Relaxed structures: Al2BN3

In Al2BN3, every Al atom was replaced by Sc or In. Each began in the structure of Al2BN3, and the atoms and the lattice relaxed within its symmetry.

Al2BN3 (P3m1), unstable to distortion according to a learned potential, relaxed in LAK (VASP):
{"group": "P3m1", "cell": {"a": 2.961, "c": 14.326}, "sites": [["Al", "1b", "1/3", "2/3", 0.6655], ["Al", "1c", "2/3", "1/3", 0.1653], ["Al", "1c", "2/3", "1/3", 0.487], ["Al", "1c", "2/3", "1/3", 0.8438], ["B", "1b", "1/3", "2/3", 0.0137], ["B", "1b", "1/3", "2/3", 0.3352], ["N", "1b", "1/3", "2/3", 0.12], ["N", "1b", "1/3", "2/3", 0.4415], ["N", "1b", "1/3", "2/3", 0.7963], ["N", "1c", "2/3", "1/3", 0.2977], ["N", "1c", "2/3", "1/3", 0.6178], ["N", "1c", "2/3", "1/3", 0.9762]]}

Sc2BN3 (P3m1), unstable to distortion according to a learned potential, relaxed in r2SCAN (VASP):
{"group": "P3m1", "cell": {"a": 3.318, "c": 15.016}, "sites": [["B", "1b", "1/3", "2/3", 0.0243], ["B", "1b", "1/3", "2/3", 0.3348], ["N", "1b", "1/3", "2/3", 0.1194], ["N", "1b", "1/3", "2/3", 0.4297], ["N", "1b", "1/3", "2/3", 0.8007], ["N", "1c", "2/3", "1/3", 0.3029], ["N", "1c", "2/3", "1/3", 0.6107], ["N", "1c", "2/3", "1/3", 0.9928], ["Sc", "1b", "1/3", "2/3", 0.6611], ["Sc", "1c", "2/3", "1/3", 0.1614], ["Sc", "1c", "2/3", "1/3", 0.4706], ["Sc", "1c", "2/3", "1/3", 0.8518]]}

Sc2BN3 (P3m1), unstable to distortion according to a learned potential, relaxed in PBEsol (VASP):
{"group": "P3m1", "cell": {"a": 3.276, "c": 15.035}, "sites": [["B", "1b", "1/3", "2/3", 0.0228], ["B", "1b", "1/3", "2/3", 0.3337], ["N", "1b", "1/3", "2/3", 0.1186], ["N", "1b", "1/3", "2/3", 0.4293], ["N", "1b", "1/3", "2/3", 0.8007], ["N", "1c", "2/3", "1/3", 0.3029], ["N", "1c", "2/3", "1/3", 0.6112], ["N", "1c", "2/3", "1/3", 0.9923], ["Sc", "1b", "1/3", "2/3", 0.6621], ["Sc", "1c", "2/3", "1/3", 0.1623], ["Sc", "1c", "2/3", "1/3", 0.472], ["Sc", "1c", "2/3", "1/3", 0.8522]]}

Sc2BN3 (P3m1), unstable to distortion according to a learned potential, relaxed in LAK (VASP):
{"group": "P3m1", "cell": {"a": 3.362, "c": 15.074}, "sites": [["B", "1b", "1/3", "2/3", 0.0253], ["B", "1b", "1/3", "2/3", 0.3358], ["N", "1b", "1/3", "2/3", 0.1201], ["N", "1b", "1/3", "2/3", 0.4304], ["N", "1b", "1/3", "2/3", 0.8004], ["N", "1c", "2/3", "1/3", 0.3031], ["N", "1c", "2/3", "1/3", 0.6103], ["N", "1c", "2/3", "1/3", 0.993], ["Sc", "1b", "1/3", "2/3", 0.6599], ["Sc", "1c", "2/3", "1/3", 0.1609], ["Sc", "1c", "2/3", "1/3", 0.4697], ["Sc", "1c", "2/3", "1/3", 0.8511]]}

In2BN3 (P3m1), unstable to distortion according to a learned potential, relaxed in r2SCAN (VASP):
{"group": "P3m1", "cell": {"a": 3.266, "c": 16.149}, "sites": [["B", "1b", "1/3", "2/3", 0.022], ["B", "1b", "1/3", "2/3", 0.3339], ["In", "1b", "1/3", "2/3", 0.6682], ["In", "1c", "2/3", "1/3", 0.1684], ["In", "1c", "2/3", "1/3", 0.4801], ["In", "1c", "2/3", "1/3", 0.8565], ["N", "1b", "1/3", "2/3", 0.1117], ["N", "1b", "1/3", "2/3", 0.4236], ["N", "1b", "1/3", "2/3", 0.7977], ["N", "1c", "2/3", "1/3", 0.3001], ["N", "1c", "2/3", "1/3", 0.6095], ["N", "1c", "2/3", "1/3", 0.9883]]}

In2BN3 (P3m1), unstable to distortion according to a learned potential, relaxed in PBEsol (VASP):
{"group": "P3m1", "cell": {"a": 3.238, "c": 16.178}, "sites": [["B", "1b", "1/3", "2/3", 0.0211], ["B", "1b", "1/3", "2/3", 0.3331], ["In", "1b", "1/3", "2/3", 0.6688], ["In", "1c", "2/3", "1/3", 0.169], ["In", "1c", "2/3", "1/3", 0.4808], ["In", "1c", "2/3", "1/3", 0.857], ["N", "1b", "1/3", "2/3", 0.1112], ["N", "1b", "1/3", "2/3", 0.4232], ["N", "1b", "1/3", "2/3", 0.7976], ["N", "1c", "2/3", "1/3", 0.3004], ["N", "1c", "2/3", "1/3", 0.6095], ["N", "1c", "2/3", "1/3", 0.9885]]}

In2BN3 (P3m1), unstable to distortion according to a learned potential, relaxed in LAK (VASP):
{"group": "P3m1", "cell": {"a": 3.322, "c": 16.215}, "sites": [["B", "1b", "1/3", "2/3", 0.0231], ["B", "1b", "1/3", "2/3", 0.3348], ["In", "1b", "1/3", "2/3", 0.6672], ["In", "1c", "2/3", "1/3", 0.1674], ["In", "1c", "2/3", "1/3", 0.4789], ["In", "1c", "2/3", "1/3", 0.8557], ["N", "1b", "1/3", "2/3", 0.1126], ["N", "1b", "1/3", "2/3", 0.4243], ["N", "1b", "1/3", "2/3", 0.7979], ["N", "1c", "2/3", "1/3", 0.3001], ["N", "1c", "2/3", "1/3", 0.6095], ["N", "1c", "2/3", "1/3", 0.9885]]}
